Relaxed structures: TiNbCo4

One point defect at a time was put into TiNbCo4: Co vacancy; Nb vacancy; H interstitial. The perfect cell has 24 atoms. Its lattice was held, and the atoms relaxed.

A neutral Nb vacancy in TiNbCo4 (F-43m), 24-atom cell, spin-polarized, relaxed in PBE:
{"group": "P-43m", "cell": {"a": 6.688}, "sites": [["Co", "4e", 0.3767, 0.3767, 0.3767], ["Co", "12i", 0.1293, 0.1293, 0.3826], ["Nb", "3c", 0, 0.5, 0.5], ["Ti", "4e", 0.2195, 0.2195, 0.7805]]}

A neutral H interstitial in TiNbCo4 (F-43m), 24-atom cell, spin-polarized, relaxed in PBE:
25
Lattice="0 -6.6877 0 -6.6877 0 0 0 0 -6.6877" pbc="T T T"
Ti -6.665 -6.665 -6.683
Ti -3.349 -3.349 -6.574
Co -4.191 -5.859 -5.849
Co -5.859 -4.191 -5.849
Co -0.843 -2.508 -5.843
Co -2.508 -0.843 -5.843
Nb -1.651 -5.033 -4.996
Nb -5.033 -1.651 -4.996
Co -5.834 -5.834 -4.163
Co -4.181 -4.181 -4.218
Co -2.492 -2.492 -4.174
Co -0.832 -0.832 -4.194
Ti -3.335 -6.682 -3.334
Ti -6.682 -3.335 -3.334
Co -2.491 -4.253 -2.562
Co -4.253 -2.491 -2.562
Co -0.829 -5.855 -2.494
Co -5.855 -0.829 -2.494
Nb -5.017 -5.017 -1.664
H -2.985 -2.985 -1.667
Nb -1.622 -1.622 -1.658
Co -0.81 -4.176 -0.858
Co -4.176 -0.81 -0.858
Co -2.476 -5.831 -0.804
Co -5.831 -2.476 -0.804
